Relaxed structures: AlN

Biaxial strain was applied to AlN in the (0001) plane. Positive strain is tensile. The atoms and the rest of the lattice relaxed, so that the only stress is the imposed one.

AlN (P63mc), +1.5% biaxial strain in the (0001) plane, relaxed in PBEsol (Quantum ESPRESSO):
{"group": "P6_3mc", "cell": {"a": 3.162, "c": 4.942}, "sites": [["Al", "2b", "1/3", "2/3", 0.9969], ["N", "2b", "1/3", "2/3", 0.3831]]}

AlN (P63mc), +3% biaxial strain in the (0001) plane, relaxed in PBEsol (Quantum ESPRESSO):
{"group": "P6_3mc", "cell": {"a": 3.208, "c": 4.89}, "sites": [["Al", "2b", "1/3", "2/3", 0.9944], ["N", "2b", "1/3", "2/3", 0.3856]]}

AlN (P63mc), +3% biaxial strain in the (0001) plane, relaxed in PBE (VASP):
{"group": "P6_3mc", "cell": {"a": 3.222, "c": 4.927}, "sites": [["Al", "2b", "1/3", "2/3", 0.9951], ["N", "2b", "1/3", "2/3", 0.3849]]}

AlN (P63mc), +4.5% biaxial strain in the (0001) plane, relaxed in PBEsol (Quantum ESPRESSO):
{"group": "P6_3mc", "cell": {"a": 3.255, "c": 4.828}, "sites": [["Al", "2b", "1/3", "2/3", 0.9917], ["N", "2b", "1/3", "2/3", 0.3883]]}

AlN (P63mc), +4.5% biaxial strain in the (0001) plane, relaxed in PBE (VASP):
{"group": "P6_3mc", "cell": {"a": 3.269, "c": 4.873}, "sites": [["Al", "2b", "1/3", "2/3", 0.9928], ["N", "2b", "1/3", "2/3", 0.3872]]}

AlN (P63mc), +4.5% biaxial strain in the (0001) plane, relaxed in r2SCAN (VASP):
{"group": "P6_3mc", "cell": {"a": 3.245, "c": 4.833}, "sites": [["Al", "2b", "1/3", "2/3", 0.9927], ["N", "2b", "1/3", "2/3", 0.3873]]}

AlN (P63mc), +4.5% biaxial strain in the (0001) plane, other dimensions held, relaxed in PBEsol (Quantum ESPRESSO):
{"group": "P6_3mc", "cell": {"a": 3.255, "c": 4.989}, "sites": [["Al", "2b", "1/3", "2/3", 0.9958], ["N", "2b", "1/3", "2/3", 0.3842]]}

AlN (P63mc), +4.5% biaxial strain in the (0001) plane, other dimensions held, relaxed in PBE (VASP):
{"group": "P6_3mc", "cell": {"a": 3.269, "c": 5.016}, "sites": [["Al", "2b", "1/3", "2/3", 0.9963], ["N", "2b", "1/3", "2/3", 0.3837]]}

AlN (P63mc), +4.5% biaxial strain in the (0001) plane, other dimensions held, relaxed in r2SCAN (VASP):
{"group": "P6_3mc", "cell": {"a": 3.245, "c": 4.976}, "sites": [["Al", "2b", "1/3", "2/3", 0.9961], ["N", "2b", "1/3", "2/3", 0.3839]]}
